Relaxed structures: CaSn2Te3

The outermost plane of Te on both faces of a (001) film of CaSn2Te3 was replaced by S or Se. The film has 12 atoms in its cell. They relaxed, at the in-plane lattice that an earlier step gave it.

A (001) film of CaSn2Te3, about 13 Å thick ({110} on the underlying cubic axes), relaxed in PBEsol:
12
Lattice="6.2853 0 0 0 4.4672 0 0 0 24.1997" pbc="T T F"
Te 3.143 0 6.407
Sn 0 0 6.834
Ca 3.143 2.234 8.459
Te 0 2.234 8.842
Te 3.143 0 10.959
Sn 0 0 11.176
Sn 3.143 2.234 13.023
Te 0 2.234 13.24
Te 3.143 0 15.358
Ca 0 0 15.741
Sn 3.143 2.234 17.366
Te 0 2.234 17.793

A (001) film of CaSn2Te3, about 13 Å thick ({110} on the underlying cubic axes), with S for the outermost Te, relaxed in PBEsol:
12
Lattice="6.2853 0 0 0 4.4672 0 0 0 24.3854" pbc="T T F"
Sn 0 0 6.904
S 3.143 0 6.974
Ca 3.143 2.234 8.405
Te 0 2.234 8.886
Te 3.143 0 11.067
Sn 0 0 11.298
Sn 3.143 2.234 13.088
Te 0 2.234 13.318
Te 3.143 0 15.5
Ca 0 0 15.98
S 0 2.234 17.411
Sn 3.143 2.234 17.481

A (001) film of CaSn2Te3, about 13 Å thick ({110} on the underlying cubic axes), with Se for the outermost Te, relaxed in PBEsol:
12
Lattice="6.2853 0 0 0 4.4672 0 0 0 24.3854" pbc="T T F"
Se 3.143 0 6.838
Sn 0 0 6.879
Ca 3.143 2.234 8.496
Te 0 2.234 8.879
Te 3.143 0 11.084
Sn 0 0 11.264
Sn 3.143 2.234 13.122
Te 0 2.234 13.302
Te 3.143 0 15.507
Ca 0 0 15.889
Se 0 2.234 17.547
Sn 3.143 2.234 17.507
